Relaxed structures: LaLu2AlO6

In LaLu2AlO6, every Lu atom was replaced by Sc, Ti, Y or Bi. Each began in the structure of LaLu2AlO6, and the atoms and the lattice relaxed within its symmetry.

LaSc2AlO6 (Pmn21), unstable to distortion according to a learned potential, relaxed in PBEsol (VASP):
{"group": "Pmn2_1", "cell": {"a": 8.158, "b": 5.396, "c": 5.369}, "sites": [["Al", "2a", 0, 0.7245, 0.9811], ["La", "2a", 0, 0.2166, 0.4726], ["O", "2a", 0, 0.3714, 0.9443], ["O", "2a", 0, 0.8056, 0.6513], ["O", "4b", 0.1606, 0.9124, 0.1546], ["O", "4b", 0.2156, 0.4235, 0.3251], ["Sc", "4b", 0.2483, 0.2552, 0.9956]]}

LaTi2AlO6 (Pmn21), spin-polarized, relaxed in PBEsol (VASP):
{"group": "Pmn2_1", "cell": {"a": 7.901, "b": 5.282, "c": 5.276}, "sites": [["Al", "2a", 0, 0.7236, 0.9844], ["La", "2a", 0, 0.2251, 0.4959], ["O", "2a", 0, 0.3653, 0.9564], ["O", "2a", 0, 0.7971, 0.646], ["O", "4b", 0.1696, 0.9168, 0.1498], ["O", "4b", 0.2221, 0.4425, 0.3106], ["Ti", "4b", 0.2479, 0.2553, 0.9983]]}

LaBi2AlO6 (Pmn21), unstable to distortion according to a learned potential, relaxed in PBEsol (VASP):
{"group": "Pmn2_1", "cell": {"a": 10.654, "b": 5.339, "c": 5.402}, "sites": [["Al", "2a", 0, 0.7819, 0.0062], ["Bi", "4b", 0.2064, 0.2603, 0.9302], ["La", "2a", 0, 0.2177, 0.4172], ["O", "2a", 0, 0.4496, 0.9641], ["O", "2a", 0, 0.9483, 0.7271], ["O", "4b", 0.1228, 0.9152, 0.1914], ["O", "4b", 0.2113, 0.3753, 0.3211]]}

LaY2AlO6 (Pmn21), held on the lattice of LaLu2AlO6, relaxed in r2SCAN (VASP):
{"group": "Pmn2_1", "cell": {"a": 8.495, "b": 5.592, "c": 5.57}, "sites": [["Al", "2a", 0, 0.7353, 0.981], ["La", "2a", 0, 0.2119, 0.4797], ["O", "2a", 0, 0.4047, 0.9206], ["O", "2a", 0, 0.8279, 0.6714], ["O", "4b", 0.1527, 0.9031, 0.1459], ["O", "4b", 0.1973, 0.4111, 0.3358], ["Y", "4b", 0.2469, 0.2534, 0.9919]]}

LaY2AlO6 (Pmn21), held on the lattice of LaLu2AlO6, relaxed in PBEsol (VASP):
{"group": "Pmn2_1", "cell": {"a": 8.485, "b": 5.566, "c": 5.527}, "sites": [["Al", "2a", 0, 0.734, 0.9793], ["La", "2a", 0, 0.2041, 0.4664], ["O", "2a", 0, 0.3996, 0.9287], ["O", "2a", 0, 0.8255, 0.6661], ["O", "4b", 0.151, 0.9078, 0.1494], ["O", "4b", 0.2034, 0.404, 0.3412], ["Y", "4b", 0.2471, 0.255, 0.9891]]}
